Monoclinic La2MnIrO6 from first principles

The starting structure is that of La2NiRuO6 (P21/c), with Ni replaced by Mn, and Ru replaced by Ir.

VASP relaxed the atoms and the lattice in PBE+U, with PBE PAW potentials (O, Mn_pv, La, Ir), a 520 eV cutoff, Gaussian smearing of 0.05 eV, U = 3.9 eV on Mn d and 5×4×3 k-points along the computed cell's own vectors. r2SCAN was run once at that geometry, with no U, from the same starting spins. The spins are collinear and spin–orbit coupling is left out, so no moment has an orbital part. An atom's moment is the part within a sphere round it, so the atoms' moments needn't add up to the cell's. In a test, such moments on V to Ni lay typically 0.2 to 0.4 μB from measured ordered moments. In a test, a search of spin orders like the one below ended with antiparallel spins for three in four known antiferromagnets, and with parallel ones for seven in eight ferromagnets.

Computing times, on virtual CPUs of a shared Intel Xeon server
Method | k-points | Work | Runs | Total CPU time
PBE+U (VASP) | 5×4×3 | 1 cell of 20 atoms, relaxed | 5 | 4.6 h
r2SCAN (VASP) | 5×4×3 | 1 cell of 20 atoms, fixed geometry | 1 | 1.7 h
A total includes any relaxation, mostly from another method's geometry, and further runs for band edges, spin states, other properties or references, whose cells and meshes can differ.

In a metal, r2SCAN tends to overstate moments. The PBE+U formation energy is against the pure elements, each relaxed by the same method but with no U on Mn. It includes the fitted corrections of Wang et al. (2021) that the Materials Project uses: −0.687 eV for each O and −1.668 eV for each Mn. In a test on known compounds, such values lay typically 0.05 eV per atom from measured enthalpies, and over 0.18 in one case of ten. It doesn't show whether the crystal is stable against other compounds.

The crystal is monoclinic (P21/c). Its 20-atom cell in extended XYZ format, in Å:
20
Lattice="5.6173 0 -0.0028 0 5.8518 0 -5.5771 0 8.0106" pbc="T T T"
O 0.573 3.109 1.956
O 2.256 0.183 2.046
O -0.533 2.743 6.051
O -2.216 5.669 5.962
O 4.561 1.222 0.429
O -1.732 4.148 3.574
O -4.52 4.63 7.579
O 1.772 1.704 4.434
O 1.156 4.705 4.411
O -3.904 1.779 7.602
O -1.116 1.147 3.596
O 3.944 4.073 0.406
Mn 0.02 2.926 4.004
Mn 2.809 0 -0.001
La -0.078 5.499 2.004
La 2.907 2.573 1.999
La 0.118 0.353 6.004
La -2.867 3.279 6.009
Ir 0 2.926 0
Ir -2.789 0 4.005

Spin moments in μB, in the same order of atoms:
PBE+U: −0.03 −0.03 −0.03 −0.03 −0.03 −0.03 −0.03 −0.03 −0.02 −0.02 −0.02 −0.02 4.47 4.47 0.00 0.00 0.00 0.00 −0.44 −0.44
r2SCAN: −0.01 −0.01 −0.01 −0.01 −0.01 −0.01 −0.01 −0.01 0.01 0.01 0.01 0.01 4.24 4.24 0.00 0.00 0.00 0.00 −0.35 −0.35

Property | Method and value
Net spin moment of the 20-atom cell | PBE+U gives 8.00 μB, r2SCAN gives 8.00 μB
Formation energy | PBE+U gives −2.738 eV/atom
Volume | PBE+U gives 13.16 Å³ per atom

In PBE+U the state given has antiparallel spins that don't cancel, and no gap or one of under 0.1 eV. Its spins started with sizes of 5 μB on Mn and 1 μB on Ir. The crystal was first relaxed from a start with parallel spins, and two other patterns of signs were then tried at that geometry. The first state is the one given. The nearest other had antiparallel spins that cancel, and lay 25 meV per atom of Ir or Mn above it. An order that wasn't tried may lie lower. The relaxation kept the symmetry of the atoms and their starting spins. Any distortions of under 0.02 Å were then averaged out.